Relaxed structures: RhB

In RhB, every Rh atom was replaced by Co, Ni or Pt. Each began in the structure of RhB, and the atoms and the lattice relaxed within its symmetry.

RhB (P63/mmc), relaxed in WC (Quantum ESPRESSO):
{"group": "P6_3/mmc", "cell": {"a": 3.362, "c": 4.099}, "sites": [["B", "2a", 0, 0, 0], ["Rh", "2c", "1/3", "2/3", 0.25]]}

RhB (P63/mmc), relaxed in LAK (VASP):
{"group": "P6_3/mmc", "cell": {"a": 3.382, "c": 4.198}, "sites": [["B", "2a", 0, 0, 0], ["Rh", "2c", "1/3", "2/3", 0.25]]}

CoB (P63/mmc), relaxed in LAK (VASP):
{"group": "P6_3/mmc", "cell": {"a": 3.174, "c": 3.767}, "sites": [["B", "2a", 0, 0, 0], ["Co", "2c", "1/3", "2/3", 0.25]]}

NiB (P63/mmc), relaxed in PBEsol (VASP):
{"group": "P6_3/mmc", "cell": {"a": 3.341, "c": 3.449}, "sites": [["B", "2a", 0, 0, 0], ["Ni", "2c", "1/3", "2/3", 0.25]]}

NiB (P63/mmc), relaxed in LAK (VASP):
{"group": "P6_3/mmc", "cell": {"a": 3.438, "c": 3.39}, "sites": [["B", "2a", 0, 0, 0], ["Ni", "2c", "1/3", "2/3", 0.25]]}

PtB (P63/mmc), relaxed in PBEsol (VASP):
{"group": "P6_3/mmc", "cell": {"a": 3.69, "c": 3.678}, "sites": [["B", "2a", 0, 0, 0], ["Pt", "2c", "1/3", "2/3", 0.25]]}

PtB (P63/mmc), relaxed in WC (Quantum ESPRESSO):
{"group": "P6_3/mmc", "cell": {"a": 3.705, "c": 3.661}, "sites": [["B", "2a", 0, 0, 0], ["Pt", "2c", "1/3", "2/3", 0.25]]}

PtB (P63/mmc), relaxed in LAK (VASP):
{"group": "P6_3/mmc", "cell": {"a": 3.752, "c": 3.687}, "sites": [["B", "2a", 0, 0, 0], ["Pt", "2c", "1/3", "2/3", 0.25]]}

NiB (P63/mmc), held on the lattice of RhB, spin-polarized, relaxed in PBEsol (VASP):
{"group": "P6_3/mmc", "cell": {"a": 3.359, "c": 4.079}, "sites": [["B", "2a", 0, 0, 0], ["Ni", "2c", "1/3", "2/3", 0.25]]}

NiB (P63/mmc), held on the lattice of RhB, spin-polarized, relaxed in LAK (VASP):
{"group": "P6_3/mmc", "cell": {"a": 3.382, "c": 4.198}, "sites": [["B", "2a", 0, 0, 0], ["Ni", "2c", "1/3", "2/3", 0.25]]}
